Relaxed structures: ReWSe4

Hydrostatic pressure was applied to ReWSe4. The atoms and the lattice relaxed at each pressure.

ReWSe4 (P-3m1), at 6 GPa, relaxed in rev-vdW-DF2 (VASP):
{"group": "P-3m1", "cell": {"a": 3.221, "c": 24.718}, "sites": [["Re", "2d", "1/3", "2/3", 0.1247], ["Se", "2d", "1/3", "2/3", 0.3053], ["Se", "2d", "1/3", "2/3", 0.4433], ["Se", "2d", "1/3", "2/3", 0.8071], ["Se", "2d", "1/3", "2/3", 0.9451], ["W", "2d", "1/3", "2/3", 0.6257]]}
